Crystal record: Mg3Ir2Cu (Cmmm)

The starting structure is a calculated one from the Alexandria database (agm005820736).

Structure relaxed by r2SCAN in the program VASP. Relaxed separately: PBEsol (VASP) and the machine-learned potential PET-MAD-S 1.6.

Computing times, on virtual CPUs of a shared Intel Xeon server
Method | k-points | One run
r2SCAN (VASP) | 9×9×12 | not given
r2SCAN (GPAW) | 9×9×12 | 4.6 min on 8 CPUs
PBEsol (VASP) | 9×9×12 | not given
mBEEF (VASP) | 9×9×12 | not given
HSE06 (VASP) | 8×8×12 | not given
PET-MAD-S 1.6 | n/a | under 1 s on 1 CPU
One run is the wall time to compute the 6-atom cell from scratch, at fixed geometry with those k-points, plus any analysis of its bands, orbitals and charges, which differs between methods. HSE06 (VASP) takes its exact exchange from every second k-point along each axis.

The density of states is a broadened average over interpolated bands, and can be 20% or more from the value at the Fermi level itself.

Orthorhombic, Cmmm (No. 65), with a = 4.288 Å, b = 12.916 Å, c = 3.197 Å
Mg 2a (0, 0, 0), 4i (0, 0.3280, 0)
Cu 2c (0, 1/2, 1/2)
Ir 4j (0, 0.1602, 1/2)

Method | Formation energy (eV/atom) | Volume per atom (Å³) | Bulk modulus (GPa) | Density of states at E_F (states/eV per atom)
r2SCAN | −0.318 | 14.76 | n/a | 0.22
PBEsol | −0.217 | 14.70 | n/a | 0.24
PET-MAD-S 1.6 | −0.312 | 14.72 | 117 | n/a

It has no band gap in r2SCAN. It has none in HSE06 either.

At 0 K, PET-MAD-S 1.6 finds no imaginary vibration in a supercell of 12 atoms.